Crystal record: ErFe4Al8 (I4/mmm)

The starting structure is Materials Project mp-3633.

VASP relaxed the atoms and the lattice in PBE, with PBE PAW potentials (Al, Fe_pv, Er_3), a 520 eV cutoff, Gaussian smearing of 0.1 eV and 6×6×6 k-points along the computed cell's own vectors. The spins are collinear and spin–orbit coupling is left out, so no moment has an orbital part. An atom's moment is the part within a sphere round it, so the atoms' moments needn't add up to the cell's. In a test, such moments on V to Ni lay typically 0.2 to 0.4 μB from measured ordered moments. In a test, a search of spin orders like the one below ended with antiparallel spins for three in four known antiferromagnets, and with parallel ones for seven in eight ferromagnets.

Computing times, on virtual CPUs of a shared server
Method | k-points | Work | Runs | Total CPU time
PBE (VASP) | 6×6×6 | 1 cell of 13 atoms, relaxed | 6 | 3.6 h
A total includes any relaxation, mostly from another method's geometry, and further runs for band edges, spin states, other properties or references, whose cells and meshes can differ.

The 4f electrons of Er are frozen in the core, as in Er³⁺, so no computed moment includes theirs. By Hund's rules the free ion has 9 μB, from spin and orbit together, and a crystal's field can lower that. The PBE formation energy is against the pure elements, each relaxed by the same method, and has no fitted corrections. In a test on known compounds, such values lay typically 0.05 eV per atom from measured enthalpies, and over 0.18 in one case of ten. It doesn't show whether the crystal is stable against other compounds.

Property | Method and value
Net spin moment of the 13-atom cell, without the 4f electrons of Er | PBE gives 5.29 μB
Formation energy | PBE gives −0.429 eV/atom
Volume | PBE gives 14.53 Å³ per atom

In PBE the state given has parallel spins, and no gap or one of under 0.1 eV. Its spins started with sizes of 3 μB on Fe. The crystal was first relaxed from a start with parallel spins, and two other patterns of signs were then tried at that geometry. The first state is the one given. The nearest other had antiparallel spins that cancel, and lay 4 meV per atom of Fe above it. So small a difference leaves the true order open. The relaxation kept the symmetry of the atoms and their starting spins. Any distortions of under 0.02 Å were then averaged out.

The crystal is tetragonal (I4/mmm). Its 13-atom cell in fractional coordinates:
a, b, c = 6.629, 6.629, 6.629 Å; α, β, γ = 98.23°, 98.23°, 135.53°
Al 0.6601 0 0.6601
Al 0 0.6601 0.6601
Al 0 0.3399 0.3399
Al 0.3399 0 0.3399
Al 0.7203 0.5 0.2203
Al 0.5 0.7203 0.2203
Al 0.5 0.2797 0.7797
Al 0.2797 0.5 0.7797
Fe 0.5 0.5 0.5
Fe 0 0 0.5
Fe 0.5 0 0
Fe 0 0.5 0
Er 0 0 0

Spin moments in μB, without the 4f electrons of Er, in the same order of atoms:
PBE: −0.02 −0.02 −0.02 −0.02 −0.02 −0.02 −0.02 −0.02 1.45 1.45 1.45 1.45 −0.13